Monoclinic K2Fe3SnF12 from first principles

The starting structure is that of Cs2Cu3SnF12 (R-3m), with Cu replaced by Fe, and Cs replaced by K.

VASP relaxed the atoms and the lattice in PBE+U, with PBE PAW potentials (F, K_sv, Fe_pv, Sn_d), a 520 eV cutoff, Gaussian smearing of 0.05 eV, U = 5.3 eV on Fe d and 4×4×4 k-points along the computed cell's own vectors. r2SCAN was run once at that geometry, with no U, from the same starting spins. The spins are collinear and spin–orbit coupling is left out, so no moment has an orbital part. An atom's moment is the part within a sphere round it, so the atoms' moments needn't add up to the cell's. In a test, such moments on V to Ni lay typically 0.2 to 0.4 μB from measured ordered moments. In a test, a search of spin orders like the one below ended with antiparallel spins for three in four known antiferromagnets, and with parallel ones for seven in eight ferromagnets.

Computing times, on virtual CPUs of a shared Intel Xeon server
Method | k-points | Work | Runs | Total CPU time
PBE+U (VASP) | 4×4×4 | 1 cell of 18 atoms, relaxed | 7 | 9.7 h
r2SCAN (VASP) | 4×4×4 | 1 cell of 18 atoms, fixed geometry | 1 | 4.2 h
A total includes any relaxation, mostly from another method's geometry, and further runs for band edges, spin states, other properties or references, whose cells and meshes can differ.

The relaxed crystal lies within 0.1 Å of the higher symmetry R-3m. In a test of crystals so near a higher symmetry, about one in twenty had stopped over 1 meV per atom short of its minimum. The PBE+U formation energy is against the pure elements, each relaxed by the same method but with no U on Fe. It includes the fitted corrections of Wang et al. (2021) that the Materials Project uses: −0.462 eV for each F and −2.256 eV for each Fe. In a test on known compounds, such values lay typically 0.05 eV per atom from measured enthalpies, and over 0.18 in one case of ten. It doesn't show whether the crystal is stable against other compounds.

The crystal is monoclinic, C2/m (No. 12), with a = 12.826 Å, b = 7.435 Å, c = 7.846 Å, β = 123.0°. These and the sites are of the conventional cell, and the computed one has 18 atoms.

Element | Site | Position | Spin moment in PBE+U (μB) | Spin moment in r2SCAN (μB)
F | 4i | 0.8312, 0, 0.0738 | 0.04 | 0.07
F | 8j | 0.1220, 0.2923, 0.0738 | 0.00 | 0.00
F | 4i | 0.5721, 0, 0.3288 | −0.01 | −0.02
F | 8j | 0.3785, 0.1930, 0.3288 | 0.01 | 0.02
K | 4i | 0.0900, 0, 0.2698 | 0.00 | 0.00
Fe | 4e | 1/4, 1/4, 0 | 3.78 | 3.70
Fe | 2b | 0, 1/2, 0 | −3.78 | −3.71
Sn | 2d | 0, 1/2, 1/2 | 0.00 | 0.01

Net spin moment of the 18-atom cell: PBE+U gives 4.00 μB, r2SCAN gives 3.96 μB
Formation energy: PBE+U gives −2.771 eV/atom
Volume: PBE+U gives 17.43 Å³ per atom

In PBE+U the state given has antiparallel spins that don't cancel, and a gap at the computed k-points. Its spins started with sizes of 5 μB on Fe. The crystal was first relaxed from a start with parallel spins, and one other pattern of signs was then tried at that geometry. That lay 4 meV per atom of Fe below the first state, so it was relaxed in its turn and is the one given. The first had parallel spins, with a net moment of 12.00 μB for this cell. So small a difference leaves the true order open. The relaxation kept the symmetry of the atoms and their starting spins. Any distortions of under 0.02 Å were then averaged out. The crystal started in the space group R-3m and ended in C2/m. That change may belong to this one state at 0 K, and need not be seen in a sample.